Crystal record: Ti3Pt3GeSi2 (P-6)

Ti3Pt3GeSi2 was modelled from Ti3Co3GeSi2 (P-6; itself made from TiCoSi by substitution) by replacing Co by Pt.

How was it computed?
PBE: plane-wave DFT (VASP), gave the structure
MACE-MPA-0: machine-learned potential, relaxed for itself

Computing times, on virtual CPUs of a shared server
Method | k-points | One run
PBE (VASP) | 6×6×9 | 2 min on 2 CPUs
r2SCAN (VASP) | 6×6×9 | 3.1 min on 6 CPUs
HSE06 (VASP) | 4×4×5 | 8.1 min on 16 CPUs
MACE-MPA-0 | n/a | under 1 s on 1 CPU
One run is the wall time to compute the 9-atom cell from scratch, at fixed geometry with those k-points, plus any analysis of its bands, orbitals and charges, which differs between methods.

What does the calculation predict?
Formation energy (eV/atom): PBE gives −0.901, MACE-MPA-0 gives −0.879
Volume per atom (Å³): PBE gives 15.33, MACE-MPA-0 gives 15.22
Bulk modulus (GPa): MACE-MPA-0 gives 163

It has no band gap in PBE.

What is known of its stability?
At 0 K, MACE-MPA-0 finds no imaginary vibration in a supercell of 72 atoms.

Where are the atoms?
Hexagonal, P-6 (No. 174), with a = 6.500 Å, c = 3.770 Å
Si 1c (1/3, 2/3, 0), 1f (2/3, 1/3, 1/2)
Ti 3k (0.0820, 0.3380, 1/2)
Pt 3j (0.6543, 0.0700, 0)
Ge 1a (0, 0, 0)